Relaxed structures: Y6Rh5Ga

One point defect at a time was put into Y6Rh5Ga: Y vacancy (next to 2 Ga, 6 Rh and 6 Y); Ga-on-Rh antisite (site 3 of 3); C interstitial. The perfect cell has 24 atoms. Its lattice was held, and the atoms relaxed.

Y6Rh5Ga (C2/m), relaxed in r2SCAN:
{"group": "C2/m", "cell": {"a": 8.438, "b": 14.633, "c": 4.856, "beta": 125.13}, "sites": [["Ga", "2b", 0, 0.5, 0], ["Rh", "2c", 0, 0, 0.5], ["Rh", "4g", 0, 0.1677, 0], ["Rh", "4h", 0, 0.3349, 0.5], ["Y", "4i", 0.2419, 0, 0.2416], ["Y", "8j", 0.2463, 0.1693, 0.7462]]}

Y6Rh5Ga (C2/m), relaxed in PBEsol:
{"group": "C2/m", "cell": {"a": 8.363, "b": 14.472, "c": 4.804, "beta": 125.06}, "sites": [["Ga", "2b", 0, 0.5, 0], ["Rh", "2c", 0, 0, 0.5], ["Rh", "4g", 0, 0.1678, 0], ["Rh", "4h", 0, 0.3351, 0.5], ["Y", "4i", 0.2415, 0, 0.2412], ["Y", "8j", 0.2461, 0.1693, 0.746]]}

A neutral Y vacancy (next to 2 Ga, 6 Rh and 6 Y) in Y6Rh5Ga (C2/m), 24-atom cell, relaxed in r2SCAN:
23
Lattice="-2.4278 -3.4503 -7.3164 2.4278 3.4503 -7.3164 4.8555 -6.9006 0" pbc="T T T"
Y 2.583 -5.144 -12.419
Y 2.382 -1.726 -11.977
Rh 0.05 -0.023 -11.854
Rh 2.413 -6.803 -10.001
Y 4.888 -5.134 -9.777
Rh 2.389 -3.602 -9.785
Y -0.158 -1.74 -9.487
Rh 2.424 0.002 -9.518
Y 2.399 -5.845 -7.316
Rh 0.286 -4.011 -7.316
Rh 4.567 -3.865 -7.316
Y 2.428 -2.153 -7.316
Ga 0.965 0.381 -7.316
Ga 3.945 0.43 -7.316
Y 2.449 3.082 -7.316
Y -0.158 -1.74 -5.146
Rh 2.424 0.002 -5.115
Y 4.888 -5.134 -4.856
Rh 2.389 -3.602 -4.848
Rh 2.413 -6.803 -4.632
Rh 0.05 -0.023 -2.779
Y 2.382 -1.726 -2.656
Y 2.583 -5.144 -2.214

A neutral Y vacancy (next to 2 Ga, 6 Rh and 6 Y) in Y6Rh5Ga (C2/m), 24-atom cell, relaxed in PBEsol:
23
Lattice="-2.4019 -3.4229 -7.2361 2.4019 3.4229 -7.2361 4.8038 -6.8459 0" pbc="T T T"
Y 2.565 -5.104 -12.296
Y 2.362 -1.716 -11.84
Rh 0.052 -0.053 -11.706
Rh 2.386 -6.736 -9.907
Y 4.833 -5.095 -9.67
Rh 2.367 -3.576 -9.668
Y -0.165 -1.735 -9.374
Rh 2.398 0.008 -9.432
Y 2.373 -5.805 -7.236
Rh 0.297 -3.966 -7.236
Rh 4.499 -3.837 -7.236
Y 2.402 -2.116 -7.236
Ga 0.945 0.39 -7.236
Ga 3.91 0.439 -7.236
Y 2.419 3.064 -7.236
Y -0.165 -1.735 -5.098
Rh 2.398 0.008 -5.04
Y 4.833 -5.095 -4.802
Rh 2.367 -3.576 -4.805
Rh 2.386 -6.736 -4.565
Rh 0.052 -0.053 -2.767
Y 2.362 -1.716 -2.632
Y 2.565 -5.104 -2.177

A neutral Ga-on-Rh antisite (site 3 of 3) in Y6Rh5Ga (C2/m), 24-atom cell, relaxed in r2SCAN:
24
Lattice="-2.4278 -3.4503 -7.3164 2.4278 3.4503 -7.3164 4.8555 -6.9006 0" pbc="T T T"
Rh 4.838 -6.906 -12.163
Y 2.421 -5.167 -12.194
Y 2.42 -1.694 -12.159
Y 4.903 -5.129 -9.796
Rh 2.429 -3.487 -9.772
Y 0.044 -1.776 -9.794
Ga 2.428 -6.901 -9.734
Rh 2.428 0 -9.714
Y 2.429 -8.705 -7.28
Y 2.427 -5.096 -7.28
Rh 0 -3.45 -7.3
Rh 4.856 -3.45 -7.32
Y 2.427 -1.777 -7.305
Ga -0.001 -0.01 -7.331
Y 2.429 1.777 -7.305
Rh 2.428 -6.901 -4.918
Y 4.862 -5.184 -4.878
Rh 2.428 0 -4.915
Rh 2.445 -3.445 -4.846
Y 0.007 -1.756 -4.843
Rh 4.854 -6.864 -2.455
Y 2.381 -5.222 -2.48
Y 2.384 -1.674 -2.478
Ga 2.429 -3.44 -0.015

A neutral Ga-on-Rh antisite (site 3 of 3) in Y6Rh5Ga (C2/m), 24-atom cell, relaxed in PBEsol:
24
Lattice="-2.4019 -3.4229 -7.2361 2.4019 3.4229 -7.2361 4.8038 -6.8459 0" pbc="T T T"
Y 2.394 -5.128 -12.061
Rh 4.786 -6.852 -12.025
Y 2.394 -1.68 -12.024
Y 4.851 -5.086 -9.691
Rh 2.404 -3.465 -9.666
Y 0.044 -1.764 -9.687
Ga 2.402 -6.846 -9.618
Rh 2.402 0 -9.6
Ga -0.005 -0.01 -7.256
Y 2.403 -8.64 -7.199
Y 2.401 -5.052 -7.199
Rh 0 -3.423 -7.219
Rh 4.804 -3.423 -7.242
Y 2.401 -1.764 -7.224
Y 2.403 1.764 -7.224
Rh 2.402 -6.846 -4.873
Rh 2.402 0 -4.864
Y 4.812 -5.141 -4.825
Rh 2.42 -3.417 -4.789
Y 0.008 -1.743 -4.788
Y 2.355 -5.183 -2.455
Y 2.357 -1.659 -2.451
Rh 4.801 -6.804 -2.43
Ga 2.406 -3.413 -0.02

A neutral C interstitial in Y6Rh5Ga (C2/m), 24-atom cell, relaxed in r2SCAN:
25
Lattice="-2.4278 -3.4503 -7.3164 2.4278 3.4503 -7.3164 4.8555 -6.9006 0" pbc="T T T"
Rh 4.814 -6.904 -12.153
Y 2.413 -5.22 -12.086
Y 2.405 -1.699 -12.133
Rh 2.115 0.007 -9.952
Y 4.811 -5.104 -9.768
Y -0.054 -1.784 -9.756
Rh 2.395 -3.454 -9.75
Rh 2.448 -6.908 -9.644
C 3.552 -0.002 -8.57
Y 2.419 -8.738 -7.276
Ga 4.767 -6.888 -7.297
Y 2.421 -5.072 -7.277
Y 2.447 -1.734 -7.295
Y 2.441 1.733 -7.3
Ga 0.09 -6.923 -7.221
Rh 4.864 -3.461 -7.227
Rh 0.004 -3.435 -7.247
Rh 2.445 -6.902 -4.91
Rh 2.433 -3.448 -4.858
Y 4.845 -5.156 -4.795
Y -0.011 -1.726 -4.836
Rh 2.445 0.005 -4.83
Rh 4.811 -6.895 -2.438
Y 2.395 -5.158 -2.425
Y 2.39 -1.74 -2.409

A neutral C interstitial in Y6Rh5Ga (C2/m), 24-atom cell, relaxed in PBEsol:
25
Lattice="-2.4019 -3.4229 -7.2361 2.4019 3.4229 -7.2361 4.8038 -6.8459 0" pbc="T T T"
Rh 4.758 -6.849 -12.018
Y 2.382 -1.683 -11.998
Y 2.387 -5.183 -11.949
Rh 2.08 0.01 -9.841
Y 4.756 -5.053 -9.662
Rh 2.368 -3.423 -9.644
Y -0.056 -1.778 -9.648
Rh 2.424 -6.857 -9.529
C 3.509 -0.002 -8.477
Y 2.398 -8.675 -7.196
Ga 4.72 -6.832 -7.233
Y 2.398 -5.027 -7.198
Rh 0.003 -3.416 -7.163
Y 2.42 -1.723 -7.214
Y 2.416 1.723 -7.218
Ga 0.105 -6.871 -7.129
Rh 4.812 -3.427 -7.144
Rh 2.413 -6.85 -4.868
Rh 2.405 -3.422 -4.802
Y -0.009 -1.709 -4.785
Rh 2.424 0.009 -4.782
Y 4.793 -5.117 -4.743
Rh 4.76 -6.845 -2.415
Y 2.369 -5.117 -2.399
Y 2.366 -1.728 -2.383
